Relaxed structures: YN

Biaxial strain was applied to YN in the (001) plane. Positive strain is tensile. The atoms and the rest of the lattice relaxed, so that the only stress is the imposed one.

YN (Fm-3m), relaxed in vdW-DF (SIESTA):
{"group": "Fm-3m", "cell": {"a": 4.952}, "sites": [["N", "4b", 0, 0, 0.5], ["Y", "4a", 0, 0, 0]]}

YN (Fm-3m), +0.5% biaxial strain in the (001) plane, relaxed in HSE06 (our DFT code):
{"group": "I4/mmm", "cell": {"a": 3.469, "c": 4.869}, "sites": [["N", "2b", 0, 0, 0.5], ["Y", "2a", 0, 0, 0]]}

YN (Fm-3m), +0.5% biaxial strain in the (001) plane, relaxed in PBEsol (our DFT code):
{"group": "I4/mmm", "cell": {"a": 3.451, "c": 4.845}, "sites": [["N", "2b", 0, 0, 0.5], ["Y", "2a", 0, 0, 0]]}

YN (Fm-3m), +0.5% biaxial strain in the (001) plane, relaxed in r2SCAN (our DFT code):
{"group": "I4/mmm", "cell": {"a": 3.479, "c": 4.883}, "sites": [["N", "2b", 0, 0, 0.5], ["Y", "2a", 0, 0, 0]]}

YN (Fm-3m), +0.5% biaxial strain in the (001) plane, relaxed in HISS (our DFT code):
{"group": "I4/mmm", "cell": {"a": 3.464, "c": 4.861}, "sites": [["N", "2b", 0, 0, 0.5], ["Y", "2a", 0, 0, 0]]}

YN (Fm-3m), +0.5% biaxial strain in the (001) plane, relaxed in vdW-DF (SIESTA):
{"group": "I4/mmm", "cell": {"a": 3.519, "c": 4.938}, "sites": [["N", "2b", 0, 0, 0.5], ["Y", "2a", 0, 0, 0]]}

YN (Fm-3m), +1% biaxial strain in the (001) plane, relaxed in HSE06 (our DFT code):
{"group": "I4/mmm", "cell": {"a": 3.486, "c": 4.856}, "sites": [["N", "2b", 0, 0, 0.5], ["Y", "2a", 0, 0, 0]]}

YN (Fm-3m), +1% biaxial strain in the (001) plane, relaxed in PBEsol (our DFT code):
{"group": "I4/mmm", "cell": {"a": 3.468, "c": 4.834}, "sites": [["N", "2b", 0, 0, 0.5], ["Y", "2a", 0, 0, 0]]}

YN (Fm-3m), +1% biaxial strain in the (001) plane, relaxed in r2SCAN (our DFT code):
{"group": "I4/mmm", "cell": {"a": 3.496, "c": 4.871}, "sites": [["N", "2b", 0, 0, 0.5], ["Y", "2a", 0, 0, 0]]}

YN (Fm-3m), +1% biaxial strain in the (001) plane, relaxed in HISS (our DFT code):
{"group": "I4/mmm", "cell": {"a": 3.481, "c": 4.848}, "sites": [["N", "2b", 0, 0, 0.5], ["Y", "2a", 0, 0, 0]]}

YN (Fm-3m), +1% biaxial strain in the (001) plane, relaxed in vdW-DF (SIESTA):
{"group": "I4/mmm", "cell": {"a": 3.537, "c": 4.925}, "sites": [["N", "2b", 0, 0, 0.5], ["Y", "2a", 0, 0, 0]]}

YN (Fm-3m), +1.5% biaxial strain in the (001) plane, relaxed in HSE06 (our DFT code):
{"group": "I4/mmm", "cell": {"a": 3.504, "c": 4.843}, "sites": [["N", "2b", 0, 0, 0.5], ["Y", "2a", 0, 0, 0]]}

YN (Fm-3m), +1.5% biaxial strain in the (001) plane, relaxed in PBEsol (our DFT code):
{"group": "I4/mmm", "cell": {"a": 3.486, "c": 4.823}, "sites": [["N", "2b", 0, 0, 0.5], ["Y", "2a", 0, 0, 0]]}

YN (Fm-3m), +1.5% biaxial strain in the (001) plane, relaxed in r2SCAN (our DFT code):
{"group": "I4/mmm", "cell": {"a": 3.514, "c": 4.859}, "sites": [["N", "2b", 0, 0, 0.5], ["Y", "2a", 0, 0, 0]]}

YN (Fm-3m), +1.5% biaxial strain in the (001) plane, relaxed in WC (ABINIT):
{"group": "I4/mmm", "cell": {"a": 3.488, "c": 4.826}, "sites": [["N", "2b", 0, 0, 0.5], ["Y", "2a", 0, 0, 0]]}

YN (Fm-3m), +1.5% biaxial strain in the (001) plane, relaxed in HISS (our DFT code):
{"group": "I4/mmm", "cell": {"a": 3.498, "c": 4.835}, "sites": [["N", "2b", 0, 0, 0.5], ["Y", "2a", 0, 0, 0]]}

YN (Fm-3m), +1.5% biaxial strain in the (001) plane, relaxed in vdW-DF (SIESTA):
{"group": "I4/mmm", "cell": {"a": 3.554, "c": 4.913}, "sites": [["N", "2b", 0, 0, 0.5], ["Y", "2a", 0, 0, 0]]}

YN (Fm-3m), +1.5% biaxial strain in the (001) plane, other dimensions held, relaxed in HSE06 (our DFT code):
{"group": "I4/mmm", "cell": {"a": 3.504, "c": 4.882}, "sites": [["N", "2b", 0, 0, 0.5], ["Y", "2a", 0, 0, 0]]}

YN (Fm-3m), +1.5% biaxial strain in the (001) plane, other dimensions held, relaxed in PBEsol (our DFT code):
{"group": "I4/mmm", "cell": {"a": 3.486, "c": 4.856}, "sites": [["N", "2b", 0, 0, 0.5], ["Y", "2a", 0, 0, 0]]}

YN (Fm-3m), +1.5% biaxial strain in the (001) plane, other dimensions held, relaxed in r2SCAN (our DFT code):
{"group": "I4/mmm", "cell": {"a": 3.514, "c": 4.896}, "sites": [["N", "2b", 0, 0, 0.5], ["Y", "2a", 0, 0, 0]]}

YN (Fm-3m), +1.5% biaxial strain in the (001) plane, other dimensions held, relaxed in HISS (our DFT code):
{"group": "I4/mmm", "cell": {"a": 3.498, "c": 4.874}, "sites": [["N", "2b", 0, 0, 0.5], ["Y", "2a", 0, 0, 0]]}

YN (Fm-3m), +1.5% biaxial strain in the (001) plane, other dimensions held, relaxed in vdW-DF (SIESTA):
{"group": "I4/mmm", "cell": {"a": 3.554, "c": 4.952}, "sites": [["N", "2b", 0, 0, 0.5], ["Y", "2a", 0, 0, 0]]}
